Cubic PbNbS3 from first principles

PbNbS3 was built from SrNbO3 (Pm-3m) by replacing O by S, then replacing Sr by Pb.

Our DFT code relaxed the cell in r2SCAN, with our DFT code's soft PAW datasets, plane waves to 500 eV, Gaussian smearing of 0.1 eV. A copy was also relaxed with PBEsol (our DFT code) and r2SCAN+SOC (our DFT code).

Computing times, on virtual CPUs of a shared AMD EPYC server
Method | k-points | One run
r2SCAN (our DFT code) | 8×8×8 | 22 s on 1 CPU
r2SCAN (GPAW) | 8×8×8 | not given
PBEsol (our DFT code) | 8×8×8 | 13 s on 1 CPU
r2SCAN+SOC (our DFT code) | 8×8×8 | 45 s on 1 CPU
rMS-RPBEl (VASP) | 8×8×8 | not given
HSE06 (our DFT code) | 7×7×7 | 46 s on 4 CPUs
HISS (our DFT code) | 7×7×7 | 54 s on 4 CPUs
PBEsol+DMFT (w2dynamics) | 12×12×12 | not given
One run is the wall time to compute the 5-atom cell from scratch, at fixed geometry with those k-points, plus any analysis of its bands, orbitals and charges, which differs between methods. DMFT's k-points and times are for primitive cells, which can have fewer atoms, and one run covers its bands and all the iterations of its loop.

A machine-learned potential finds that this structure, once disturbed, distorts and gains at least 134 meV per atom. The formation energy's elemental references include the S8 molecule. The density of states is a broadened average over interpolated bands, and can be 20% or more from the value at the Fermi level itself.

The crystal is cubic (Pm-3m). Its primitive cell in JSON:
{"lattice_angstrom": [[4.8309, 0.0, 0.0], [0.0, 4.8309, 0.0], [0.0, 0.0, 4.8309]], "species": ["S", "S", "S", "Pb", "Nb"], "fractional": [[0.0, 0.5, 0.5], [0.5, 0.0, 0.5], [0.5, 0.5, 0.0], [0.0, 0.0, 0.0], [0.5, 0.5, 0.5]]}

At 0 K, PBEsol finds it unstable, with imaginary vibration at the zone centre (down to 85i cm⁻¹).

Property | r2SCAN | PBEsol | r2SCAN+SOC
Formation energy (eV/atom) | −0.744 | −0.625 | −0.693
Volume per atom (Å³) | 22.55 | 21.87 | 22.57
Bulk modulus (GPa) | n/a | 97 | n/a
Density of states at E_F (states/eV per atom) | 0.37 | 0.37 | 0.50
Shear modulus (GPa) | n/a | 24 | n/a
Debye temperature from elasticity (K) | n/a | 239 | n/a

It has no band gap in r2SCAN. It has none in HSE06 or HISS either. rMS-RPBEl in the program VASP disagrees on the formation energy, giving −0.427 eV/atom. Dynamical mean-field theory (PBEsol+DMFT in w2dynamics; U = 3 eV and J = 0.48 eV on Nb d; a static U of 3 eV on S p) describes the paramagnet at 600 K. Such results depend on U and J, and some true Mott insulators stay metals. The paramagnet is a Fermi liquid. It has a mass enhancement of 1.1 and no large unscreened d moment.